Ba2Na2Te2Se (C2/m)

Ba2Na2Te2Se was modelled from Ba2Ag2S2Se (C2/m) by replacing S by Te, then replacing Ag by Na.

Structure relaxed by HSE06 in the program VASP. Also run on that structure: the hybrid sX-LDA (VASP). Relaxed separately: r2SCAN (VASP) and the machine-learned potential PET-OMat-S.

Computing times, on virtual CPUs of a shared AMD EPYC server
Method | k-points | One run
HSE06 (VASP) | 4×4×2 | 7.2 min on 16 CPUs
r2SCAN (VASP) | 6×6×4 | 5.9 min on 16 CPUs
LMBJ (VASP) | 6×6×4 | 10 min on 2 CPUs
sX-LDA (VASP) | 3×3×2 | 6.5 min on 8 CPUs
PET-OMat-S | n/a | under 1 s on 1 CPU
One run is the wall time to compute the 7-atom cell from scratch, at fixed geometry with those k-points, plus any analysis of its bands, orbitals and charges, which differs between methods. Semilocal runs correct the energies, forces and stresses of HSE06 (VASP) for a coarse k-mesh, and a single run's time leaves them out.

Spin-orbit coupling is left out of the properties listed below, though the crystal holds Te. sX-LDA is the LDA with full exact exchange under Thomas-Fermi (exponential) screening. This is VASP's form of it, with one range for all crystals, so its errors needn't be those of other published forms. sX-LDA typically makes a semiconductor's gap 0.5 eV too narrow. The HSE06 k-mesh is coarse, which can put its gap about 0.05 eV off.

data_Ba2Na2Te2Se
_symmetry_space_group_name_H-M 'C2/m'
_symmetry_Int_Tables_number 12
_cell_length_a 16.172
_cell_length_b 4.941
_cell_length_c 7.111
_cell_angle_alpha 90
_cell_angle_beta 111.14
_cell_angle_gamma 90
loop_
_atom_site_label
_atom_site_fract_x
_atom_site_fract_y
_atom_site_fract_z
Te1 0.3155 0 0.2984
Se1 0 0 0
Na1 0.0869 0 0.7257
Ba1 0.6503 0 0.188

Method | Band gap (eV) | Formation energy (eV/atom) | Volume per atom (Å³) | Bulk modulus (GPa)
HSE06 | 2.72 | −1.591 | 37.86 | n/a
r2SCAN | 2.45 | −1.666 | 37.91 | n/a
PET-OMat-S | n/a | −1.406 | 38.83 | 22
sX-LDA | 2.19 | n/a | n/a | n/a

In HSE06 the gap is direct; the valence edge is mainly Te p; the conduction edge is mainly Te s and Na s.

At 0 K, PET-OMat-S finds no imaginary vibration in a supercell of 56 atoms.